Crystal record: Sn7ZnO8 (Pmm2)

The starting structure is that of SnO (P4/nmm), with 1/8 of the Sn replaced by Zn in one ordered arrangement.

Structure relaxed by r2SCAN+D3(BJ) in the program VASP. Relaxed separately: PBE+D3(BJ) (Quantum ESPRESSO) and the machine-learned potential SevenNet-l3i5+D3(BJ).

Computing times, on virtual CPUs of a shared server
Method | k-points | One run
r2SCAN+D3(BJ) (VASP) | 7×3×3 | not given
r2SCAN+D3(BJ) (GPAW) | 7×3×3 | 10 min on 8 CPUs
PBE+D3(BJ) (Quantum ESPRESSO) | 7×3×3 | not given
r2SCAN+rVV10 (VASP) | 7×3×3 | not given
SevenNet-l3i5+D3(BJ) | n/a | 1 s on 1 CPU
One run is the wall time to compute the 16-atom cell from scratch, at fixed geometry with those k-points, plus any analysis of its bands, orbitals and charges, which differs between methods.

The crystal is orthorhombic (Pmm2). Its primitive cell in POSCAR format:
Sn7ZnO8
1.0
3.8151 0 0
0 7.5605 0
0 0 9.5188
O Zn Sn
8 1 7
Direct
0.5 0 0.0121
0 0.7564 0.0047
0.5 0 0.4965
0 0.7478 0.5006
0.5 0.5 0.9982
0 0.2436 0.0047
0.5 0.5 0.5098
0 0.2522 0.5006
0 0.5 0.0594
0.5 0.7553 0.8864
0 0 0.6208
0.5 0.7461 0.3813
0 0 0.1295
0.5 0.2447 0.8864
0 0.5 0.6278
0.5 0.2539 0.3813

Zn has 4 O at 1.99 to 2.01 Å; Sn has 4 O at 2.19 to 2.24 Å.

At 0 K, SevenNet-l3i5+D3(BJ) finds no imaginary vibration in a supercell of 32 atoms.

Method | Formation energy (eV/atom) | Bulk modulus (GPa)
r2SCAN+D3(BJ) | −1.395 | n/a
PBE+D3(BJ) | −1.267 | n/a
SevenNet-l3i5+D3(BJ) | −1.313 | 34